BiNbSb2O10 (Pm)

BiNbSb2O10 was derived from TaNbV2O10 (Pm; itself made from Ta2O5 by substitution) by replacing V by Sb, then replacing Ta by Bi.

VASP relaxed the cell in PBEsol, with PBE PAW potentials (O, Nb_sv, Sb, Bi_d), a 520 eV cutoff, Gaussian smearing of 0.1 eV. A copy was also relaxed with the machine-learned potential SevenNet-l3i5.

Computing times, on virtual CPUs of a shared server
Method | k-points | One run
PBEsol (VASP) | 5×9×5 | 4.5 min on 4 CPUs
r2SCAN (VASP) | 5×9×5 | 5.1 min on 6 CPUs
SevenNet-l3i5 | n/a | 2.5 s on 1 CPU
One run is the wall time to compute the 14-atom cell from scratch, at fixed geometry with those k-points, plus any analysis of its bands, orbitals and charges, which differs between methods.

A machine-learned potential finds that this structure, once disturbed, distorts and gains at least 12 meV per atom. The density of states is a broadened average over interpolated bands, and can be 20% or more from the value at the Fermi level itself. The orbitals' densities at the program's own Fermi level add up to more than the PBEsol density of states. Two such values in three are over 10% too low, and some by half.

data_BiNbSb2O10
_symmetry_space_group_name_H-M 'Pm'
_symmetry_Int_Tables_number 6
_cell_length_a 6.767
_cell_length_b 3.829
_cell_length_c 7.914
_cell_angle_alpha 90
_cell_angle_beta 104.74
_cell_angle_gamma 90
loop_
_atom_site_label
_atom_site_fract_x
_atom_site_fract_y
_atom_site_fract_z
O1 0.2524 0.5 0.863
O2 0.7962 0.5 0.0609
O3 0.1067 0 0.6403
O4 0.8743 0 0.3445
O5 0.5078 0 0.0673
O6 0.2111 0.5 0.394
O7 0.7945 0.5 0.5562
O8 0.1174 0 0.16
O9 0.8668 0 0.8458
O10 0.4943 0 0.5497
Sb1 0.2056 0 0.4248
Sb2 0.7884 0 0.58
Nb1 0.7824 0 0.0875
Bi1 0.2021 0 0.926

Method | Formation energy (eV/atom) | Volume per atom (Å³) | Density of states within 0.4 eV of E_F (states/eV per atom)
PBEsol | −1.478 | 14.16 | 0.11
SevenNet-l3i5 | −1.346 | 14.74 | n/a

It has no band gap in PBEsol, and the states at the Fermi level are mainly O p.

At 0 K, SevenNet-l3i5 finds it unstable, with imaginary vibration at the zone centre (down to 116i cm⁻¹).